Crystal record: CaAgZn2Al (Imm2)

This crystal was built from SrAgZn2Al (Imm2) by replacing Sr by Ca.

We optimised the atoms and lattice with plane-wave r2SCAN in our DFT code, keeping the symmetry. For comparison we relaxed it with PBEsol (our DFT code).

Computing times, on virtual CPUs of a shared AMD EPYC server
Method | k-points | One run
r2SCAN (our DFT code) | 9×9×9 | 82 s on 1 CPU
PBEsol (our DFT code) | 9×9×9 | 52 s on 1 CPU
SCAN (VASP) | 9×9×9 | not given
HSE06 (our DFT code) | 7×7×7 | 64 s on 4 CPUs
HISS (our DFT code) | 7×7×7 | 62 s on 4 CPUs
One run is the wall time to compute the 5-atom cell from scratch, at fixed geometry with those k-points, plus any analysis of its bands, orbitals and charges, which differs between methods.

The plasma energy is the unscreened one, from the bands' slopes on the Fermi surface, which was sampled on a fine grid of its own, and not on the k-mesh. It is not the plasmon's energy, which is shifted by transitions between bands. Among metals that have been measured, Drude fits to optical data mostly come within 10% of such values for simple and noble metals. They are up to about 40% lower for transition metals and their compounds, and lower still for strongly correlated ones. The mean over directions is a root mean square. The product ρλ of resistivity and mean free path follows from the Fermi surface alone, which was sampled on a fine grid of its own, and not on the k-mesh. It assumes one mean free path λ for all electrons, and gives neither ρ nor λ by itself. The smaller it is, the less resistivity a thin film's or wire's surfaces add. As a guide to real films it is rough: among metals that have been measured, fits to resistivity against thickness match it for some, and are larger for most, at times tenfold. The mean over directions is a harmonic one.

The crystal is orthorhombic (Imm2). Its primitive cell in JSON:
{"lattice_angstrom": [[-4.1247, 0.0, 0.0], [0.0, 4.1329, 0.0], [2.0623, -2.0665, -5.7443]], "species": ["Al", "Zn", "Zn", "Ca", "Ag"], "fractional": [[0.2542, 0.7542, 0.5084], [0.3887, 0.3887, 0.7773], [0.7589, 0.2589, 0.5177], [0.9988, 0.9988, 0.9975], [0.6133, 0.6133, 0.2266]]}

At 0 K, the machine-learned potential MACE-MPA-0 finds no imaginary vibration in a supercell of 40 atoms.

Property | Method and value
Formation energy (eV/atom) | r2SCAN gives −0.241, PBEsol gives −0.234
Volume per atom (Å³) | r2SCAN gives 19.58, PBEsol gives 19.13
Drude plasma energy (mean over directions), in eV | r2SCAN gives 6.89, PBEsol gives 6.98
Resistivity times mean free path, ρλ (mean over directions), in 10⁻¹⁶ Ω m² | r2SCAN gives 9.4, PBEsol gives 8.9

It has no band gap in r2SCAN. It has none in HSE06 or HISS either.